Tetragonal La2InTe from first principles

This crystal was built from La2GaTe (P4/mmm) by replacing Ga by In.

Method
r2SCAN: meta-GGA DFT (our DFT code), gave the structure
HSE06: hybrid DFT (our DFT code), relaxed for itself

Computing times, on virtual CPUs of a shared AMD EPYC server
Method | k-points | One run
r2SCAN (our DFT code) | 8×8×6 | 26 s on 1 CPU
r2SCAN (VASP) | 8×8×6 | not given
r2SCAN+rVV10 (our DFT code) | 8×8×6 | 51 s on 2 CPUs
TM (VASP) | 8×8×6 | not given
HSE06 (our DFT code) | 7×7×5 | 24 s on 4 CPUs
HISS (our DFT code) | 7×7×5 | 28 s on 4 CPUs
One run is the wall time to compute the 4-atom cell from scratch, at fixed geometry with those k-points, plus any analysis of its bands, orbitals and charges, which differs between methods.

The plasma energy is the unscreened one, from the bands' slopes on the Fermi surface, which was sampled on a fine grid of its own, and not on the k-mesh. It is not the plasmon's energy, which is shifted by transitions between bands. Among metals that have been measured, Drude fits to optical data mostly come within 10% of such values for simple and noble metals. They are up to about 40% lower for transition metals and their compounds, and lower still for strongly correlated ones. The mean over directions is a root mean square. The product ρλ of resistivity and mean free path follows from the Fermi surface alone, which was sampled on a fine grid of its own, and not on the k-mesh. It assumes one mean free path λ for all electrons, and gives neither ρ nor λ by itself. The smaller it is, the less resistivity a thin film's or wire's surfaces add. As a guide to real films it is rough: among metals that have been measured, fits to resistivity against thickness match it for some, and are larger for most, at times tenfold. The mean over directions is a harmonic one. HSE06 tends to make a metal's bands too wide and its moments too large, so a GGA is often nearer to measurement.

Structure
The crystal is tetragonal (P4/mmm). Its primitive cell in extended XYZ format, in Å:
4
Lattice="4.6266 0 0 0 4.6266 0 0 0 6.5458" pbc="T T T"
In 0 0 3.273
Te 2.313 2.313 0
La 0 0 0
La 2.313 2.313 3.273

Properties
Property | Method and value
Formation energy (eV/atom) | r2SCAN gives −1.167, HSE06 gives −1.139
Volume per atom (Å³) | r2SCAN gives 35.03, HSE06 gives 34.62
Drude plasma energy (mean over directions), in eV | r2SCAN gives 3.12
Resistivity times mean free path, ρλ (mean over directions), in 10⁻¹⁶ Ω m² | r2SCAN gives 21.6

It has no band gap in r2SCAN, and the states at the Fermi level are mainly La d and In p. It has none in HSE06 or HISS either.

Stability
At 0 K, PBEsol in our DFT code finds an imaginary vibration in a supercell of 72 atoms, which may only come from too few k-points.